Relaxed structures from a DFT study of Al on Nb's site in Nb2O5 (C2/c)

They can include metastable forms and reference structures, such as a clean host or a free molecule. Learned potentials proposed many of the starting structures, and made any amorphous part.

A periodic cell (1 Al, 19 Nb and 50 O atoms), relaxed in r2SCAN:
70
Lattice="6.3972 -7.3394 0.0298 -7.8231 -2.4465 5.3619 -4.9713 -7.3394 -5.4214" pbc="T T T"
O 1.258 -13.904 -4.378
Nb -0.695 -13.447 -4.081
Nb -3.541 -11.02 -4.097
Al -3.298 -6.203 -3.754
O -1.69 -15.014 -3.417
O -1.736 -10.15 -3.371
O -4.254 -9.498 -2.909
O 2.238 -12.053 -2.831
O -0.69 -12.512 -2.511
O -7.092 -10.059 -2.528
O -0.668 -7.614 -2.485
O -3.237 -11.847 -2.069
O -3.211 -6.994 -2.062
O 3.165 -9.429 -2.027
O -6.018 -7.758 -1.455
Nb -4.169 -13.31 -1.388
Nb 2.198 -11.026 -1.371
Nb -1.354 -10.931 -1.361
Nb -7.793 -8.525 -1.394
Nb -4.234 -8.521 -1.362
Nb 2.171 -6.084 -1.355
O -6.003 -12.758 -1.31
O 0.402 -10.246 -1.332
Nb -1.374 -6.079 -1.33
O 0.384 -5.324 -1.316
O -2.592 -14.402 -0.666
O -8.829 -11.83 -0.747
O -2.427 -9.419 -0.713
O 3.949 -6.964 -0.693
O -2.418 -4.53 -0.683
O -4.955 -10.076 -0.221
O 1.432 -7.593 -0.166
O -4.966 -5.156 -0.179
O 1.432 -2.7 -0.194
O -5.624 -15.56 0.121
O -1.491 -11.996 0.128
O -7.763 -9.472 0.147
O -7.921 -14.311 0.174
O -1.422 -7.059 0.195
O -1.408 -2.146 0.184
O -4.022 -12.69 0.663
O -10.303 -10.13 0.687
O -3.948 -7.685 0.672
O 2.476 -5.251 0.727
O -3.922 -2.787 0.689
O -6.783 -11.752 1.28
Nb -5.021 -11.083 1.315
Nb -8.622 -10.995 1.311
O -0.35 -9.312 1.334
O -6.76 -6.877 1.291
Nb -8.566 -6.196 1.313
Nb -2.142 -3.699 1.344
Nb -2.157 -8.614 1.364
Nb 1.438 -8.595 1.359
Nb -4.983 -6.133 1.358
O -0.347 -4.423 1.36
O -3.175 -10.16 1.969
O -9.542 -7.752 1.963
O -3.138 -5.242 2.001
O -5.694 -9.515 2.477
O -5.652 -4.602 2.546
O 0.71 -7.095 2.59
O -8.561 -5.2 2.832
O -2.15 -7.614 2.884
O -4.655 -6.975 3.368
O -4.631 -2.058 3.365
O -1.095 -10.288 3.939
Nb -2.872 -10.981 4.016
Nb -2.852 -6.04 4.042
Nb -5.684 -3.546 4.066

A periodic cell (1 Al, 19 Nb and 50 O atoms), relaxed in r2SCAN:
70
Lattice="6.3972 -7.3394 0.0298 -7.8231 -2.4465 5.3619 -4.9713 -7.3394 -5.4214" pbc="T T T"
Nb -0.536 -13.582 -4.062
Nb -3.529 -11.07 -4.137
O -5.237 -6.934 -3.978
Al -3.421 -6.475 -3.821
O -1.734 -15.039 -3.396
O -1.761 -10.159 -3.42
O 2.189 -11.71 -3.147
O -4.266 -9.525 -2.917
O -0.681 -12.498 -2.552
O -7.115 -10.069 -2.575
O -0.73 -7.636 -2.532
O -3.257 -11.875 -2.077
O -3.266 -6.961 -2.068
O 3.176 -9.396 -1.992
Nb -1.359 -10.994 -1.388
Nb 2.192 -10.964 -1.392
O 0.401 -10.245 -1.355
Nb -4.245 -8.551 -1.389
Nb -7.816 -8.542 -1.403
O -6.05 -7.813 -1.37
Nb -1.389 -6.077 -1.385
O 0.377 -5.336 -1.353
Nb -4.18 -13.321 -1.337
O -6.022 -12.782 -1.286
Nb 2.174 -6.05 -1.322
O -8.849 -11.881 -0.759
O -2.443 -4.528 -0.752
O -2.45 -9.45 -0.732
O 3.967 -6.986 -0.653
O -2.606 -14.422 -0.633
O -4.942 -5.195 -0.307
O -4.989 -10.066 -0.223
O 1.407 -7.585 -0.156
O 1.407 -2.736 -0.241
O -7.876 -14.438 0.11
O -1.436 -12.025 0.105
O -7.794 -9.521 0.123
O -1.446 -7.071 0.145
O -1.408 -2.169 0.158
O -10.347 -10.128 0.583
O -3.954 -2.804 0.562
O -3.906 -12.537 0.68
O -3.954 -7.695 0.657
O 2.432 -5.258 0.686
O -5.361 -14.643 0.889
O -6.784 -11.743 1.292
Nb -8.597 -11.041 1.272
Nb -5.003 -11.029 1.327
O -0.344 -9.314 1.326
Nb -2.139 -8.615 1.315
O -6.762 -6.87 1.277
Nb -8.582 -6.23 1.34
Nb -4.98 -6.136 1.272
O -0.368 -4.444 1.336
Nb -2.138 -3.717 1.307
Nb 1.446 -8.583 1.358
O -3.166 -10.136 1.988
O -9.548 -7.772 1.991
O -3.162 -5.248 1.96
O -5.682 -9.519 2.516
O -5.676 -4.616 2.46
O 0.682 -7.124 2.651
O -2.13 -7.608 2.842
O -8.533 -5.177 2.837
O -4.66 -6.982 3.324
O -4.635 -2.114 3.328
Nb -2.826 -10.966 4.016
O -1.059 -10.197 4.016
Nb -2.86 -6.091 4.017
Nb -5.685 -3.613 4.011

A periodic cell (1 Al, 47 Nb and 120 O atoms, charge -1, atomic moments summing to 0.8 μB), relaxed in r2SCAN:
168
Lattice="-12.7944 0 -0.0595 -3.5454 7.3394 -10.813 -3.5454 -7.3394 -10.813" pbc="T T T"
O -17.451 -0.267 -20.954
O -7.307 0.539 -20.248
O -10.197 -0.38 -19.633
O -12.763 0.259 -19.121
O -15.59 -0.299 -18.768
O -18.153 0.388 -18.388
O -11.723 -2.094 -18.245
Nb -16.349 1.266 -17.659
Nb -9.928 -1.181 -17.584
Nb -6.347 -1.143 -17.615
O -8.144 -0.452 -17.584
Nb -12.78 1.223 -17.57
O -14.56 1.974 -17.616
O -17.371 -2.081 -16.992
O -17.365 2.802 -16.971
O -10.949 0.346 -16.926
O -7.089 -2.714 -16.431
O -13.46 -0.294 -16.385
O -7.091 2.158 -16.419
O -9.928 -2.184 -16.055
O -16.367 0.268 -16.124
O -9.934 2.699 -16.041
O -12.454 -2.838 -15.561
O -6.069 -0.364 -15.553
O -12.457 2.074 -15.548
O -8.861 -4.456 -14.899
Nb -10.642 -3.726 -14.896
Nb -7.084 -3.695 -14.905
O -15.284 -2.008 -14.943
Nb -17.059 -1.26 -14.939
O -8.871 0.44 -14.876
Nb -10.664 1.155 -14.865
Nb -7.091 1.173 -14.885
O -15.276 2.886 -14.919
Nb -17.065 3.614 -14.931
Nb -13.489 3.61 -14.905
Nb -13.489 -1.334 -14.849
O -5.283 -2.805 -14.225
O -11.683 -0.378 -14.235
O -5.289 2.071 -14.216
O -11.688 4.519 -14.229
O -14.185 -4.664 -13.729
O -7.812 -2.184 -13.724
O -14.22 0.259 -13.74
O -7.81 2.723 -13.723
O -14.217 5.155 -13.744
O -17.044 -5.168 -13.397
O -10.63 -2.768 -13.355
O -17.049 -0.283 -13.401
O -17.05 4.59 -13.387
O -10.659 2.157 -13.341
O -13.168 -2.12 -12.869
O -13.185 2.8 -12.858
O -6.769 -4.534 -12.848
O -6.793 0.345 -12.838
O -6.778 5.247 -12.835
Nb -11.356 -6.07 -12.222
Nb -7.755 -6.066 -12.167
O -9.571 -5.383 -12.166
Nb -4.971 -3.604 -12.172
O -15.984 -2.902 -12.214
Nb -11.47 -1.266 -12.187
Nb -7.861 -1.189 -12.186
O -9.633 -0.512 -12.215
Nb -14.206 1.248 -12.214
Nb -4.99 1.246 -12.167
O -15.994 1.976 -12.217
Nb -11.384 3.712 -12.191
Nb -7.804 3.703 -12.185
O -9.591 4.424 -12.185
Nb -4.971 6.136 -12.176
Nb -14.213 6.167 -12.231
Nb -14.294 -3.862 -12.053
O -12.333 -4.535 -11.542
O -6.001 -2.086 -11.514
O -12.406 0.349 -11.528
O -6 2.797 -11.521
O -12.4 5.254 -11.527
O -14.864 -5.236 -10.968
O -8.514 -2.744 -11.012
O -14.921 -0.283 -11.042
O -8.52 2.158 -11.026
O -14.905 4.701 -10.992
O -8.504 7.048 -11.022
O -11.473 -7.074 -10.662
O -11.369 2.723 -10.657
O -4.962 -4.61 -10.644
O -11.369 -2.191 -10.626
O -4.975 0.265 -10.634
O -4.952 5.164 -10.633
O -13.878 -2.819 -10.16
O -13.891 2.094 -10.173
O -7.48 -5.269 -10.15
O -7.501 -0.374 -10.147
O -7.469 4.522 -10.143
Nb -5.495 -6.199 -9.482
O -10.294 -4.468 -9.476
Nb -12.081 -3.765 -9.476
Nb -8.488 -3.768 -9.494
O -3.902 -1.998 -9.462
Nb -14.903 -1.286 -9.517
Nb -5.695 -1.293 -9.477
O -10.296 0.45 -9.487
Nb -12.078 1.163 -9.511
Nb -8.507 1.171 -9.489
O -3.895 2.895 -9.492
Nb -14.912 3.616 -9.505
Nb -5.689 3.621 -9.468
O -10.242 5.348 -9.478
Nb -12.007 6.046 -9.484
Nb -8.434 6.105 -9.475
Al -14.864 -6.048 -9.318
O -13.131 -5.291 -8.87
O -13.103 4.551 -8.854
O -6.711 -2.826 -8.82
O -13.102 -0.371 -8.85
O -6.705 2.072 -8.828
O -2.792 -4.61 -8.318
O -9.224 -2.193 -8.317
O -2.829 0.273 -8.298
O -9.222 2.724 -8.334
O -2.849 5.169 -8.3
O -12.091 2.17 -7.981
O -5.652 -5.183 -7.944
O -12.091 -2.761 -7.949
O -5.687 -0.29 -7.949
O -5.664 4.591 -7.93
O -14.602 -2.079 -7.475
O -8.199 0.353 -7.451
O -14.603 2.816 -7.491
O -8.207 -4.569 -7.431
Nb -6.392 -3.69 -6.782
Nb -2.831 -3.648 -6.799
O -4.62 -2.922 -6.774
Nb -12.79 -1.198 -6.804
Nb -9.206 -1.209 -6.794
O -11.003 -0.483 -6.805
Nb -6.396 1.245 -6.778
Nb -2.821 1.255 -6.765
O -4.609 1.977 -6.783
Nb -12.79 3.709 -6.811
Nb -9.213 3.707 -6.798
O -11.004 4.43 -6.811
O -13.814 0.358 -6.161
O -7.419 -2.115 -6.121
O -7.419 2.789 -6.132
O -9.949 -2.739 -5.619
O -3.547 -0.277 -5.602
O -9.94 2.161 -5.647
O -12.791 -2.175 -5.263
O -12.789 2.726 -5.28
O -6.383 0.266 -5.241
O -2.519 -2.811 -4.711
O -8.909 -0.362 -4.737
O -2.51 2.088 -4.731
O -5.33 -1.992 -4.073
Nb -7.129 -1.276 -4.084
Nb -3.547 -1.274 -4.072
O -11.729 0.447 -4.125
Nb -13.517 1.177 -4.111
Nb -9.955 1.2 -4.096
O -1.734 -0.369 -3.4
O -8.114 2.057 -3.415
O -4.23 0.268 -2.881
O -7.094 -0.304 -2.537
O -9.62 0.337 -2.057
O -12.449 -0.455 -1.454
O -2.42 0.354 -0.679

A periodic cell (20 Nb and 50 O atoms), relaxed in HSE06:
70
Lattice="6.3972 -7.3394 0.0298 -7.8231 -2.4465 5.3619 -4.9713 -7.3394 -5.4214" pbc="T T T"
Nb -0.732 -13.491 -4.06
Nb -3.53 -11.041 -4.057
O -5.329 -6.775 -4.075
Nb -3.53 -6.148 -4.057
O -1.736 -15.011 -3.394
O -1.736 -10.118 -3.394
O 2.172 -11.975 -2.805
O -4.226 -9.528 -2.835
O -0.746 -12.49 -2.587
O -7.143 -10.044 -2.616
O -0.746 -7.597 -2.587
O -3.236 -11.9 -2.027
O 3.162 -9.454 -1.997
O -3.236 -7.007 -2.027
Nb -4.239 -13.42 -1.361
O -6.039 -12.796 -1.376
Nb -1.441 -10.977 -1.364
Nb -7.838 -8.531 -1.394
Nb -4.239 -8.527 -1.361
O -6.039 -7.903 -1.376
Nb -1.441 -6.084 -1.364
Nb 2.158 -10.973 -1.331
O 0.358 -10.35 -1.346
Nb 2.158 -6.08 -1.331
O 0.358 -5.457 -1.346
O -2.445 -14.344 -0.699
O -8.843 -11.898 -0.729
O -2.445 -9.452 -0.699
O 3.952 -7.005 -0.669
O -2.445 -4.559 -0.699
O -4.936 -14.943 -0.144
O -4.936 -10.05 -0.144
O 1.461 -7.604 -0.114
O -4.936 -5.157 -0.144
O 1.461 -2.711 -0.114
O -7.858 -14.414 0.084
O -1.461 -11.968 0.114
O -7.858 -9.521 0.084
O -1.461 -7.075 0.114
O -1.461 -2.182 0.114
O -10.349 -10.12 0.639
O -3.952 -12.566 0.669
O -3.952 -7.674 0.669
O 2.446 -5.227 0.699
O -3.952 -2.781 0.669
O -6.755 -11.668 1.316
Nb -8.555 -11.045 1.301
Nb -4.956 -11.041 1.334
O -0.358 -9.222 1.346
Nb -2.158 -8.599 1.331
O -6.755 -6.775 1.316
Nb -8.555 -6.152 1.301
Nb -4.956 -6.148 1.334
O -0.358 -4.329 1.346
Nb -2.158 -3.706 1.331
Nb 1.441 -8.595 1.364
O -3.162 -10.118 1.997
O -9.559 -7.671 1.968
O -3.162 -5.225 1.997
O -5.652 -9.528 2.557
O 0.746 -7.082 2.587
O -5.652 -4.635 2.557
O -2.172 -7.597 2.805
O -8.569 -5.151 2.775
O -4.661 -7.007 3.365
O -4.662 -2.115 3.365
Nb -2.867 -10.977 4.028
O -1.068 -10.35 4.046
Nb -2.867 -6.084 4.028
Nb -5.665 -3.634 4.031

A periodic cell (1 Al, 19 Nb and 50 O atoms), relaxed in HSE06:
70
Lattice="6.3972 -7.3394 0.0298 -7.8231 -2.4465 5.3619 -4.9713 -7.3394 -5.4214" pbc="T T T"
Nb -0.594 -13.538 -4.087
Nb -3.517 -11.083 -4.059
O -5.274 -6.774 -4.036
Al -3.527 -6.325 -3.984
O -1.714 -15.028 -3.389
O -1.721 -10.09 -3.391
O 2.835 -11.991 -2.951
O -4.249 -9.554 -2.826
O -0.771 -7.466 -2.671
O -0.69 -12.508 -2.613
O -7.146 -10.045 -2.625
O -3.249 -7.042 -2.077
O -3.145 -11.869 -2.029
O 3.152 -9.437 -2.003
Nb -1.561 -11.023 -1.511
O 0.477 -10.483 -1.521
O -6.082 -12.79 -1.353
Nb -7.814 -8.503 -1.429
Nb -4.233 -8.535 -1.38
O -6.039 -7.881 -1.385
O 0.32 -5.453 -1.368
Nb -1.483 -6.111 -1.332
Nb 2.12 -6.058 -1.305
Nb 2.202 -10.881 -1.168
Nb -4.407 -13.691 -1.11
O -8.855 -11.895 -0.731
O -2.421 -9.451 -0.724
O 3.959 -7.01 -0.654
O -2.43 -14.346 -0.624
O -2.421 -4.58 -0.616
O -4.966 -15.069 -0.151
O -4.924 -5.218 -0.184
O -4.949 -10.028 -0.126
O 1.448 -7.592 -0.105
O 1.451 -2.717 -0.095
O -7.83 -9.512 0.041
O -7.867 -14.42 0.076
O -1.465 -7.096 0.126
O -1.47 -2.199 0.117
O -1.392 -11.862 0.159
O -3.968 -12.543 0.608
O -10.345 -10.123 0.612
O -3.982 -2.796 0.584
O -3.958 -7.679 0.678
O 2.426 -5.228 0.672
Nb -8.632 -10.96 1.237
Nb -8.478 -5.924 1.173
O -6.79 -11.636 1.29
Nb -5.031 -11.014 1.345
O -0.356 -9.222 1.348
Nb -2.172 -8.636 1.339
O -6.79 -6.781 1.314
Nb -4.961 -6.156 1.332
Nb -2.113 -3.734 1.342
Nb 1.397 -8.47 1.447
O -0.353 -4.377 1.373
O -3.163 -10.129 2.008
O -3.178 -5.229 1.999
O -9.995 -7.479 2.137
O -5.658 -9.524 2.577
O 0.75 -7.067 2.601
O -5.655 -4.646 2.569
O -2.177 -7.608 2.797
O -8.583 -5.139 2.766
O -4.663 -2.121 3.342
O -4.684 -7.018 3.363
Nb -2.872 -10.971 4.038
O -1.082 -10.348 4.036
Nb -2.895 -6.083 4.019
Nb -5.677 -3.616 4.045

A periodic cell (1 Al, 19 Nb and 50 O atoms, charge -1, net moment 1 μB), relaxed in HSE06:
70
Lattice="6.3972 -7.3394 0.0298 -7.8231 -2.4465 5.3619 -4.9713 -7.3394 -5.4214" pbc="T T T"
Nb -0.571 -13.537 -4.086
Nb -3.53 -11.109 -4.012
O -5.249 -6.726 -4.04
Al -3.524 -6.004 -3.846
O -1.692 -15.045 -3.369
O -1.732 -10.085 -3.412
O 2.178 -11.928 -2.813
O -4.26 -9.514 -2.829
O -0.722 -12.493 -2.62
O -7.134 -10.075 -2.609
O -0.723 -7.598 -2.596
O -3.22 -11.872 -2.077
O -3.258 -6.965 -2.118
O 3.169 -9.432 -1.987
O -6.073 -12.778 -1.381
Nb -1.511 -11.061 -1.408
O 0.324 -10.358 -1.379
Nb -7.83 -8.528 -1.414
Nb -4.195 -8.498 -1.395
Nb -1.457 -6.059 -1.411
O 0.353 -5.445 -1.376
Nb 2.108 -10.953 -1.344
O -6.045 -7.93 -1.34
Nb 2.152 -6.07 -1.317
Nb -4.35 -13.635 -1.195
O -2.392 -14.348 -0.695
O -8.838 -11.899 -0.721
O -2.47 -9.446 -0.717
O 3.973 -7.001 -0.652
O -2.446 -4.558 -0.707
O -4.946 -5.153 -0.15
O -4.911 -14.947 -0.096
O -4.945 -10.039 -0.137
O 1.475 -7.597 -0.107
O 1.485 -2.608 -0.019
O -7.859 -14.421 0.06
O -1.465 -11.976 0.115
O -7.964 -9.542 0.088
O -1.483 -7.08 0.055
O -1.452 -2.174 0.123
O -3.934 -12.557 0.663
O -10.379 -10.027 0.657
O -3.955 -7.664 0.653
O 2.405 -5.207 0.653
O -3.946 -2.771 0.678
O -6.712 -11.7 1.336
Nb -8.481 -11.078 1.317
Nb -4.912 -11.017 1.332
O -0.345 -9.216 1.328
Nb -2.133 -8.601 1.293
O -6.756 -6.802 1.312
Nb -8.56 -6.182 1.305
Nb -4.962 -6.164 1.317
O -0.369 -4.335 1.308
Nb -2.177 -3.705 1.318
Nb 1.461 -8.558 1.397
O -9.576 -7.675 1.949
O -3.144 -10.116 1.983
O -3.178 -5.226 1.991
O -5.68 -4.664 2.549
O -5.635 -9.527 2.569
O 0.762 -7.12 2.61
O -2.168 -7.587 2.761
O -8.573 -5.174 2.779
O -4.673 -7.012 3.346
O -4.673 -2.154 3.375
Nb -2.882 -10.992 4.023
O -1.087 -10.351 3.998
Nb -2.879 -6.071 4.008
Nb -5.703 -3.669 4.023

A periodic cell (1 Al, 19 Nb and 50 O atoms, charge -2), relaxed in HSE06:
70
Lattice="6.3972 -7.3394 0.0298 -7.8231 -2.4465 5.3619 -4.9713 -7.3394 -5.4214" pbc="T T T"
Nb -0.556 -13.544 -4.083
O -5.233 -6.737 -4.062
Nb -3.529 -11.112 -4.022
Al -3.451 -6.121 -3.922
O -1.687 -15.037 -3.409
O -1.751 -10.107 -3.402
O 2.215 -11.985 -2.825
O -4.251 -9.532 -2.817
O -0.713 -12.51 -2.611
O -7.123 -10.059 -2.623
O -0.735 -7.59 -2.578
O -3.237 -6.982 -2.111
O -3.215 -11.897 -2.049
O 3.145 -9.443 -2.011
O -6.067 -12.773 -1.374
Nb -1.517 -11.063 -1.408
Nb 2.112 -10.993 -1.379
O 0.329 -10.391 -1.4
Nb -7.812 -8.521 -1.415
Nb -4.205 -8.502 -1.386
O -6.019 -7.887 -1.386
Nb -1.459 -6.066 -1.399
O 0.352 -5.444 -1.362
Nb 2.15 -6.067 -1.302
Nb -4.342 -13.633 -1.202
O -2.388 -14.336 -0.687
O -8.834 -11.897 -0.727
O -2.454 -9.441 -0.708
O 3.975 -7.001 -0.662
O -2.451 -4.556 -0.708
O -4.893 -14.962 -0.117
O -4.941 -10.018 -0.129
O 1.467 -7.603 -0.115
O -4.947 -5.142 -0.13
O 1.464 -2.698 -0.055
O -7.855 -14.419 0.064
O -1.467 -11.967 0.124
O -7.826 -9.502 0.064
O -1.486 -7.066 0.073
O -1.466 -2.176 0.1
O -10.322 -10.101 0.632
O -3.959 -12.559 0.676
O -3.96 -7.641 0.675
O 2.419 -5.229 0.665
O -3.952 -2.771 0.677
O -6.784 -11.631 1.285
Nb -8.658 -10.992 1.284
Nb -5.014 -11.035 1.324
O -0.354 -9.201 1.335
Nb -2.159 -8.608 1.308
O -6.761 -6.773 1.332
Nb -8.579 -6.176 1.3
O -0.381 -4.34 1.318
Nb -2.174 -3.698 1.313
Nb 1.461 -8.564 1.39
Nb -4.977 -6.124 1.359
O -9.557 -7.683 1.944
O -3.151 -10.11 1.994
O -3.167 -5.219 1.999
O -5.637 -9.523 2.58
O 0.765 -7.113 2.602
O -5.643 -4.641 2.623
O -2.172 -7.586 2.775
O -8.584 -5.171 2.781
O -4.667 -7.011 3.364
O -4.651 -2.125 3.375
Nb -2.893 -10.991 3.998
O -1.093 -10.348 4.019
Nb -2.869 -6.061 4.018
Nb -5.695 -3.605 4.107

A periodic cell (20 Nb and 50 O atoms), relaxed in DD-RSH-CAM:
70
Lattice="6.3972 -7.3394 0.0298 -7.8231 -2.4465 5.3619 -4.9713 -7.3394 -5.4214" pbc="T T T"
Nb -0.738 -13.483 -4.069
O -5.329 -6.739 -4.075
Nb -3.524 -11.034 -4.048
Nb -3.525 -6.141 -4.048
O -1.731 -15 -3.39
O -1.731 -10.107 -3.39
O 2.188 -11.982 -2.781
O -4.209 -9.536 -2.811
O -0.762 -12.482 -2.611
O -7.16 -10.036 -2.641
O -0.762 -7.589 -2.611
O -3.24 -11.911 -2.031
O 3.157 -9.465 -2.002
O -3.24 -7.018 -2.031
Nb -4.233 -13.427 -1.352
O -6.039 -12.833 -1.376
Nb -1.447 -10.984 -1.373
Nb -7.844 -8.538 -1.403
Nb -4.233 -8.535 -1.352
O -6.039 -7.94 -1.376
Nb -1.447 -6.092 -1.373
Nb 2.164 -10.981 -1.322
O 0.358 -10.387 -1.346
Nb 2.164 -6.088 -1.322
O 0.358 -5.494 -1.346
O -2.441 -14.355 -0.694
O -8.838 -11.908 -0.724
O -2.441 -9.462 -0.694
O 3.956 -7.015 -0.665
O -2.441 -4.569 -0.694
O -4.919 -14.935 -0.119
O -4.919 -10.042 -0.119
O 1.478 -7.596 -0.09
O -4.919 -5.15 -0.119
O 1.478 -2.703 -0.09
O -7.875 -14.422 0.06
O -1.478 -11.976 0.09
O -7.875 -9.529 0.06
O -1.478 -7.083 0.09
O -1.478 -2.19 0.09
O -10.353 -10.11 0.635
O -3.956 -12.556 0.665
O -3.956 -7.663 0.665
O 2.441 -5.217 0.694
O -3.956 -2.77 0.665
O -6.755 -11.632 1.316
Nb -8.561 -11.037 1.292
Nb -4.95 -11.034 1.343
O -0.358 -9.185 1.346
Nb -2.164 -8.591 1.322
O -6.755 -6.739 1.317
Nb -8.561 -6.144 1.292
Nb -4.95 -6.141 1.343
O -0.358 -4.292 1.346
Nb -2.164 -3.698 1.322
Nb 1.447 -8.587 1.373
O -3.157 -10.107 2.002
O -9.554 -7.661 1.972
O -3.157 -5.214 2.002
O -5.635 -9.536 2.581
O 0.763 -7.09 2.611
O -5.635 -4.643 2.581
O -2.188 -7.589 2.781
O -8.586 -5.143 2.751
O -4.666 -7.018 3.36
O -4.666 -2.125 3.36
Nb -2.873 -10.985 4.018
O -1.068 -10.387 4.045
Nb -2.873 -6.092 4.018
Nb -5.659 -3.642 4.04

A periodic cell (1 Al, 19 Nb and 50 O atoms), relaxed in DD-RSH-CAM:
70
Lattice="6.3972 -7.3394 0.0298 -7.8231 -2.4465 5.3619 -4.9713 -7.3394 -5.4214" pbc="T T T"
Nb -0.588 -13.535 -4.094
Nb -3.516 -11.074 -4.057
O -5.275 -6.754 -4.021
Al -3.531 -6.332 -3.955
O -1.712 -15.014 -3.372
O -1.71 -10.069 -3.389
O -3.556 -4.684 -2.97
O -4.235 -9.555 -2.814
O -7.163 -10.033 -2.652
O -0.784 -7.45 -2.69
O -0.696 -12.493 -2.64
O -3.12 -11.843 -2.057
O -3.256 -7.058 -2.076
O 3.155 -9.454 -2.021
Nb -1.56 -11.01 -1.544
O 0.499 -10.506 -1.525
Nb -7.812 -8.509 -1.442
Nb -4.226 -8.546 -1.374
O -6.043 -7.918 -1.38
O 0.325 -5.488 -1.361
O -6.091 -12.841 -1.336
Nb -1.485 -6.112 -1.345
Nb 2.123 -6.07 -1.292
Nb 2.209 -10.882 -1.156
Nb -4.424 -13.728 -1.065
O -8.855 -11.904 -0.723
O -2.425 -9.457 -0.726
O -2.437 -14.358 -0.608
O 3.966 -7.029 -0.644
O -2.418 -4.59 -0.609
O -4.906 -5.207 -0.16
O -4.974 -15.098 -0.125
O -4.932 -10.02 -0.105
O 1.464 -7.576 -0.073
O 1.463 -2.705 -0.078
O -7.845 -9.524 0.015
O -7.886 -14.438 0.057
O -1.393 -11.858 0.129
O -1.485 -7.104 0.101
O -1.482 -2.216 0.085
O -3.974 -12.549 0.587
O -10.346 -10.116 0.615
O -3.984 -2.784 0.571
O -3.958 -7.667 0.675
O 2.416 -5.21 0.664
Nb -8.458 -5.898 1.139
Nb -8.635 -10.938 1.225
O -6.786 -11.594 1.291
Nb -2.182 -8.62 1.332
O -6.777 -6.741 1.309
Nb -4.949 -6.145 1.34
Nb -2.116 -3.727 1.331
Nb -5.029 -11.005 1.355
O -0.361 -9.178 1.352
O -0.355 -4.34 1.372
Nb 1.388 -8.452 1.472
O -3.162 -10.115 2.007
O -3.174 -5.219 2.009
O -10.002 -7.501 2.158
O -5.643 -9.536 2.601
O 0.766 -7.07 2.635
O -5.639 -4.651 2.591
O -8.6 -5.128 2.729
O -2.196 -7.597 2.778
O -4.668 -2.131 3.336
O -4.685 -7.031 3.362
Nb -2.874 -10.983 4.02
O -1.084 -10.388 4.03
Nb -2.911 -6.09 4.018
Nb -5.677 -3.624 4.053

A periodic cell (1 Al, 19 Nb and 50 O atoms, charge -1, net moment 1 μB), relaxed in DD-RSH-CAM:
70
Lattice="6.3972 -7.3394 0.0298 -7.8231 -2.4465 5.3619 -4.9713 -7.3394 -5.4214" pbc="T T T"
Nb -0.569 -13.528 -4.092
Nb -3.525 -11.095 -4.009
O -5.256 -6.702 -4.03
Al -3.534 -5.99 -3.82
O -1.692 -15.035 -3.36
O -1.722 -10.072 -3.414
O 2.19 -11.936 -2.791
O -4.239 -9.504 -2.819
O -0.733 -12.482 -2.643
O -7.151 -10.068 -2.632
O -0.739 -7.589 -2.619
O -3.21 -11.862 -2.094
O -3.261 -6.967 -2.116
O 3.173 -9.444 -1.991
O -6.077 -12.824 -1.383
Nb -1.52 -11.065 -1.423
O 0.33 -10.389 -1.379
Nb -7.833 -8.536 -1.418
Nb -4.193 -8.502 -1.388
Nb -1.461 -6.064 -1.419
O 0.354 -5.483 -1.377
Nb 2.107 -10.957 -1.335
O -6.048 -7.966 -1.339
Nb 2.153 -6.076 -1.306
Nb -4.36 -13.657 -1.166
O -2.396 -14.371 -0.685
O -8.834 -11.914 -0.721
O -2.473 -9.45 -0.714
O -2.438 -4.571 -0.701
O 3.977 -7.014 -0.642
O -4.915 -14.947 -0.069
O -4.931 -10.035 -0.12
O 1.493 -7.584 -0.075
O -4.929 -5.144 -0.133
O -7.875 -14.435 0.038
O -1.498 -7.09 0.034
O 1.501 -2.6 -0.01
O -1.485 -11.988 0.085
O -7.965 -9.561 0.066
O -1.463 -2.183 0.102
O -3.938 -12.552 0.647
O -10.389 -10.02 0.65
O -3.962 -7.65 0.645
O 2.396 -5.191 0.646
O -3.946 -2.761 0.67
O -6.705 -11.665 1.346
Nb -8.469 -11.07 1.308
Nb -4.898 -11.004 1.339
O -0.346 -9.177 1.329
Nb -2.131 -8.589 1.28
O -6.755 -6.764 1.309
Nb -8.563 -6.177 1.295
Nb -4.956 -6.154 1.322
O -0.366 -4.292 1.316
Nb -2.18 -3.699 1.31
Nb 1.471 -8.548 1.412
O -3.147 -10.105 1.98
O -9.575 -7.663 1.963
O -3.175 -5.218 1.994
O -5.622 -9.536 2.593
O 0.778 -7.134 2.647
O -5.665 -4.67 2.565
O -2.186 -7.58 2.737
O -8.584 -5.161 2.749
O -4.677 -7.024 3.341
O -4.673 -2.169 3.375
Nb -2.888 -11 4.017
O -1.09 -10.39 3.995
Nb -2.888 -6.083 3.999
Nb -5.702 -3.681 4.026
